Relaxed structures: Sc2NiIn

Films of Sc2NiIn with (110) faces were cut to different thicknesses. Each has the bulk's composition, and bare surfaces. Indices refer to the conventional cell of the ordered crystal (P4/mmm). The in-plane lattice was held at the bulk's, and all atoms relaxed.

Sc2NiIn (P4/mmm), relaxed in PBEsol:
{"group": "P4/mmm", "cell": {"a": 3.184, "c": 7.287}, "sites": [["In", "1d", 0.5, 0.5, 0.5], ["Ni", "1c", 0.5, 0.5, 0], ["Sc", "2g", 0, 0, 0.2079]]}

The (110) surface of Sc2NiIn (P4/mmm), 4.5 Å film, relaxed in r2SCAN:
8
Lattice="7.3515 0 0 0 4.5438 0 0 0 15.2456" pbc="T T F"
In 3.676 0 6.506
Sc 1.578 2.272 6.453
Sc 5.774 2.272 6.453
Ni 0 0 6.941
Ni 0 2.272 8.304
In 3.676 2.272 8.739
Sc 1.578 0 8.792
Sc 5.774 0 8.792

The (110) surface of Sc2NiIn (P4/mmm), 4.5 Å film, relaxed in PBEsol:
8
Lattice="7.2877 0 0 0 4.5022 0 0 0 15.2456" pbc="T T F"
In 3.644 0 6.515
Sc 1.562 2.251 6.462
Sc 5.726 2.251 6.462
Ni 0 0 6.927
Ni 0 2.251 8.319
In 3.644 2.251 8.731
Sc 1.562 0 8.784
Sc 5.726 0 8.784

The (110) surface of Sc2NiIn (P4/mmm), 6.7 Å film, relaxed in r2SCAN:
12
Lattice="7.3515 0 0 0 4.5438 0 0 0 17.4912" pbc="T T F"
In 3.676 0 6.362
Sc 1.541 2.272 6.458
Sc 5.81 2.272 6.458
Ni 0 0 6.817
Sc 1.567 0 8.746
Sc 5.785 0 8.746
Ni 0 2.272 8.746
In 3.676 2.272 8.746
Ni 0 0 10.674
Sc 1.541 2.272 11.033
Sc 5.81 2.272 11.033
In 3.676 0 11.129

The (110) surface of Sc2NiIn (P4/mmm), 6.7 Å film, relaxed in PBEsol:
12
Lattice="7.2877 0 0 0 4.5022 0 0 0 17.4912" pbc="T T F"
In 3.644 0 6.398
Sc 1.527 2.251 6.482
Sc 5.76 2.251 6.482
Ni 0 0 6.827
Sc 1.558 0 8.746
Sc 5.729 0 8.746
Ni 0 2.251 8.746
In 3.644 2.251 8.746
Ni 0 0 10.664
Sc 1.527 2.251 11.009
Sc 5.76 2.251 11.009
In 3.644 0 11.093

The (110) surface of Sc2NiIn (P4/mmm), 9.0 Å film, relaxed in r2SCAN:
16
Lattice="7.3515 0 0 0 4.5438 0 0 0 19.7368" pbc="T T F"
In 3.676 0 6.391
Sc 1.542 2.272 6.412
Sc 5.809 2.272 6.412
Ni 0 0 6.806
Ni 0 2.272 8.537
In 3.676 2.272 8.64
Sc 1.537 0 8.742
Sc 5.815 0 8.742
Sc 1.537 2.272 10.995
Sc 5.815 2.272 10.995
In 3.676 0 11.097
Ni 0 0 11.2
Ni 0 2.272 12.931
Sc 1.542 0 13.324
Sc 5.809 0 13.324
In 3.676 2.272 13.346

The (110) surface of Sc2NiIn (P4/mmm), 9.0 Å film, relaxed in PBEsol:
16
Lattice="7.2877 0 0 0 4.5022 0 0 0 19.7368" pbc="T T F"
In 3.644 0 6.429
Sc 1.533 2.251 6.442
Sc 5.755 2.251 6.442
Ni 0 0 6.824
Ni 0 2.251 8.535
In 3.644 2.251 8.66
Sc 1.526 0 8.754
Sc 5.762 0 8.754
Sc 1.526 2.251 10.983
Sc 5.762 2.251 10.983
In 3.644 0 11.076
Ni 0 0 11.202
Ni 0 2.251 12.913
Sc 1.533 0 13.295
Sc 5.755 0 13.295
In 3.644 2.251 13.308

The (110) surface of Sc2NiIn (P4/mmm), 11.2 Å film, relaxed in r2SCAN:
20
Lattice="7.3515 0 0 0 4.5438 0 0 0 21.9824" pbc="T T F"
In 3.676 0 6.342
Sc 1.551 2.272 6.42
Sc 5.8 2.272 6.42
Ni 0 0 6.794
Ni 0 2.272 8.602
Sc 1.544 0 8.726
Sc 5.807 0 8.726
In 3.676 2.272 8.667
Ni 0 0 10.991
In 3.676 0 10.991
Sc 1.519 2.272 10.991
Sc 5.833 2.272 10.991
Sc 1.544 0 13.257
Sc 5.807 0 13.257
In 3.676 2.272 13.315
Ni 0 2.272 13.381
Ni 0 0 15.188
In 3.676 0 15.64
Sc 1.551 2.272 15.563
Sc 5.8 2.272 15.563

The (110) surface of Sc2NiIn (P4/mmm), 11.2 Å film, relaxed in PBEsol:
20
Lattice="7.2877 0 0 0 4.5022 0 0 0 21.9824" pbc="T T F"
In 3.644 0 6.399
Sc 1.536 2.251 6.462
Sc 5.752 2.251 6.462
Ni 0 0 6.823
Ni 0 2.251 8.619
Sc 1.534 0 8.748
Sc 5.753 0 8.748
In 3.644 2.251 8.694
Ni 0 0 10.991
In 3.644 0 10.991
Sc 1.506 2.251 10.991
Sc 5.782 2.251 10.991
Sc 1.534 0 13.234
Sc 5.753 0 13.234
In 3.644 2.251 13.288
Ni 0 2.251 13.363
Ni 0 0 15.159
Sc 1.536 2.251 15.52
Sc 5.752 2.251 15.52
In 3.644 0 15.584
